Computed properties of Ga2Al3B3P8 (P-6m2)

This crystal was modelled from Ga2Al3B3N8 (P-6m2; itself made from BN by substitution) by replacing N by P.

r2SCAN+D3(BJ): meta-GGA DFT (VASP), gave the structure
rev-vdW-DF2: plane-wave DFT (VASP), relaxed for itself

Computing times, on virtual CPUs of a shared Intel Xeon server
Method | k-points | One run
r2SCAN+D3(BJ) (VASP) | 11×11×1 | not given
rev-vdW-DF2 (VASP) | 11×11×1 | not given
r2SCAN (GPAW) | 11×11×1 | 4 min on 8 CPUs
HSE06+D3(BJ) (VASP) | 6×6×1 | not given
HSEsol (VASP) | 6×6×1 | not given
One run is the wall time to compute the 16-atom cell from scratch, at fixed geometry with those k-points, plus any analysis of its bands, orbitals and charges, which differs between methods.

An atom moved by 0.9 Å as the cell relaxed, so its bonds may not be those that it was built with. The cell's proportions changed by 31% as it relaxed. A machine-learned potential finds that this structure, once disturbed, distorts and gains at least 369 meV per atom. The formation energy's elemental references include orthorhombic P. Optical values are for the mean permittivity over polarisations, from direct transitions, broadened by 0.1 eV or more, and lack excitons, local fields and phonons. They have a k-mesh of their own (16×16×2), which can leave them a few per cent off. Free electrons have Gaussian fillings of 0.2 eV here, and an assumed damping of 0.1 eV. In tests on known metals, the reflectance of orange or red light was typically 5 points off, but up to 30 in coloured ones such as copper and gold.

Formation energy (eV/atom): r2SCAN+D3(BJ) gives 0.162, rev-vdW-DF2 gives 0.166
Volume per atom (Å³): r2SCAN+D3(BJ) gives 16.94, rev-vdW-DF2 gives 17.06
Reflectance at 589 nm (%): r2SCAN+D3(BJ) gives 33.0, rev-vdW-DF2 gives 42.7
Refractive index at 589 nm: r2SCAN+D3(BJ) gives 2.69, rev-vdW-DF2 gives 2.86

It has no band gap in r2SCAN+D3(BJ), and the states at the Fermi level are mainly P p.

In r2SCAN+D3(BJ) it is unstable against its elements.

data_Ga2Al3B3P8
_symmetry_space_group_name_H-M 'P-6m2'
_symmetry_Int_Tables_number 187
_cell_length_a 3.513
_cell_length_b 3.513
_cell_length_c 25.346
_cell_angle_alpha 90
_cell_angle_beta 90
_cell_angle_gamma 120
loop_
_atom_site_label
_atom_site_fract_x
_atom_site_fract_y
_atom_site_fract_z
B1 0 0 0.5
B2 0 0 0.3559
P1 0.6667 0.3333 0.1072
P2 0.3333 0.6667 0
P3 0.3333 0.6667 0.2238
P4 0.6667 0.3333 0.3702
P5 0.3333 0.6667 0.5
Al1 0 0 0
Al2 0 0 0.1548
Ga1 0 0 0.2703